Relaxed structures: Nb3Mo3PbGe

In Nb3Mo3PbGe, a fraction x of the Ge atoms was replaced by Si. Every composition used one cell of 16 atoms with 2 of these sites, and the atoms and the lattice relaxed.

Nb3Mo3PbGe (R3), relaxed in HSE12:
{"group": "R3", "cell": {"a": 7.22, "c": 8.875}, "sites": [["Ge", "3a", 0, 0, 0.7519], ["Mo", "9b", 0.0041, 0.2514, 0.5038], ["Nb", "9b", 0.0853, 0.6719, 0.666], ["Pb", "3a", 0, 0, 0.2525]]}

Nb6Mo6Pb2SiGe (R3), relaxed in PBEsol:
{"group": "R3", "cell": {"a": 7.206, "c": 17.676}, "sites": [["Ge", "3a", 0, 0, 0.6243], ["Mo", "9b", 0.0033, 0.7542, 0.2473], ["Mo", "9b", 0.0057, 0.7517, 0.7485], ["Nb", "9b", 0.0843, 0.4113, 0.1667], ["Nb", "9b", 0.086, 0.4147, 0.6676], ["Pb", "3a", 0, 0, 0.3737], ["Pb", "3a", 0, 0, 0.8737], ["Si", "3a", 0, 0, 0.1243]]}

Nb6Mo6Pb2SiGe (R3), relaxed in HSE06:
{"group": "R3", "cell": {"a": 7.216, "c": 17.73}, "sites": [["Ge", "3a", 0, 0, 0.6242], ["Mo", "9b", 0.0038, 0.7541, 0.2474], ["Mo", "9b", 0.0061, 0.7517, 0.7486], ["Nb", "9b", 0.0847, 0.4115, 0.1667], ["Nb", "9b", 0.0864, 0.415, 0.6676], ["Pb", "3a", 0, 0, 0.3737], ["Pb", "3a", 0, 0, 0.8737], ["Si", "3a", 0, 0, 0.1241]]}

Nb6Mo6Pb2SiGe (R3), relaxed in HSE12:
{"group": "R3", "cell": {"a": 7.206, "c": 17.715}, "sites": [["Ge", "3a", 0, 0, 0.6242], ["Mo", "9b", 0.0038, 0.7541, 0.2474], ["Mo", "9b", 0.0061, 0.7517, 0.7486], ["Nb", "9b", 0.0849, 0.4117, 0.1667], ["Nb", "9b", 0.0865, 0.415, 0.6675], ["Pb", "3a", 0, 0, 0.3737], ["Pb", "3a", 0, 0, 0.8737], ["Si", "3a", 0, 0, 0.124]]}

Nb3Mo3PbSi (R3), relaxed in r2SCAN:
{"group": "R3", "cell": {"a": 7.239, "c": 8.883}, "sites": [["Mo", "9b", 0.0055, 0.2523, 0.5045], ["Nb", "9b", 0.0857, 0.6728, 0.6653], ["Pb", "3a", 0, 0, 0.2529], ["Si", "3a", 0, 0, 0.7513]]}

Nb3Mo3PbSi (R3), relaxed in PBEsol:
{"group": "R3", "cell": {"a": 7.192, "c": 8.819}, "sites": [["Mo", "9b", 0.0051, 0.2519, 0.5044], ["Nb", "9b", 0.0854, 0.6724, 0.6654], ["Pb", "3a", 0, 0, 0.2528], ["Si", "3a", 0, 0, 0.7511]]}

Nb3Mo3PbSi (R3), relaxed in HSE06:
{"group": "R3", "cell": {"a": 7.202, "c": 8.846}, "sites": [["Mo", "9b", 0.0055, 0.2525, 0.5044], ["Nb", "9b", 0.0859, 0.6727, 0.6654], ["Pb", "3a", 0, 0, 0.2528], ["Si", "3a", 0, 0, 0.7515]]}

Nb3Mo3PbSi (R3), relaxed in HSE12:
{"group": "R3", "cell": {"a": 7.192, "c": 8.839}, "sites": [["Mo", "9b", 0.0056, 0.2525, 0.5043], ["Nb", "9b", 0.086, 0.6727, 0.6654], ["Pb", "3a", 0, 0, 0.2528], ["Si", "3a", 0, 0, 0.7517]]}
